Relaxed structures: Ru2NiAl3

Films of Ru2NiAl3 with (100) faces were cut to different thicknesses. Each has the bulk's composition, and bare surfaces. Indices refer to the conventional cell of the ordered crystal (Cmmm). On the cubic axes of the simpler crystal in which Ni and Ru aren't told apart, (100) is of the type {110}. The in-plane lattice was held at the bulk's, and all atoms relaxed.

Ru2NiAl3 (Cmmm), relaxed in PBEsol (GPAW):
{"group": "Cmmm", "cell": {"a": 4.107, "b": 12.354, "c": 3.024}, "sites": [["Al", "2b", 0, 0.5, 0], ["Al", "4i", 0, 0.1679, 0], ["Ni", "2d", 0, 0, 0.5], ["Ru", "4j", 0, 0.339, 0.5]]}

The (100) surface of Ru2NiAl3 (Cmmm), 4.1 Å film, relaxed in PBEsol (GPAW):
12
Lattice="12.3542 0 0 0 3.0235 0 0 0 15.0506" pbc="T T F"
Al 4.206 0 6.371
Al 8.148 0 6.371
Ni 6.177 1.512 6.513
Al 0 0 6.574
Ru 2.119 1.512 6.598
Ru 10.236 1.512 6.598
Al 6.177 0 8.477
Ni 0 1.512 8.538
Ru 4.059 1.512 8.453
Ru 8.296 1.512 8.453
Al 1.971 0 8.68
Al 10.384 0 8.68

The (100) surface of Ru2NiAl3 (Cmmm), 6.2 Å film, relaxed in PBEsol (GPAW):
18
Lattice="12.3542 0 0 0 3.0235 0 0 0 17.1013" pbc="T T F"
Al 0 0 6.465
Al 4.098 0 6.477
Al 8.256 0 6.477
Ru 2.008 1.512 6.522
Ru 10.346 1.512 6.522
Ni 6.177 1.512 6.633
Al 2.029 0 8.551
Al 6.177 0 8.551
Al 10.325 0 8.551
Ni 0 1.512 8.551
Ru 4.139 1.512 8.551
Ru 8.215 1.512 8.551
Ni 6.177 1.512 10.468
Al 0 0 10.637
Al 4.098 0 10.624
Al 8.256 0 10.624
Ru 2.008 1.512 10.58
Ru 10.346 1.512 10.58

The (100) surface of Ru2NiAl3 (Cmmm), 8.2 Å film, relaxed in PBEsol (GPAW):
24
Lattice="12.3542 0 0 0 3.0235 0 0 0 19.1519" pbc="T T F"
Al 0 0 6.466
Al 4.111 0 6.465
Al 8.244 0 6.465
Ru 2.014 1.512 6.528
Ru 10.34 1.512 6.528
Ni 6.177 1.512 6.607
Al 2.062 0 8.543
Al 10.292 0 8.543
Al 6.177 0 8.565
Ni 0 1.512 8.562
Ru 4.172 1.512 8.556
Ru 8.182 1.512 8.556
Al 0 0 10.587
Al 4.115 0 10.609
Al 8.239 0 10.609
Ru 2.005 1.512 10.596
Ni 6.177 1.512 10.59
Ru 10.349 1.512 10.596
Ni 0 1.512 12.545
Ru 4.163 1.512 12.624
Ru 8.191 1.512 12.624
Al 2.066 0 12.687
Al 6.177 0 12.686
Al 10.288 0 12.687
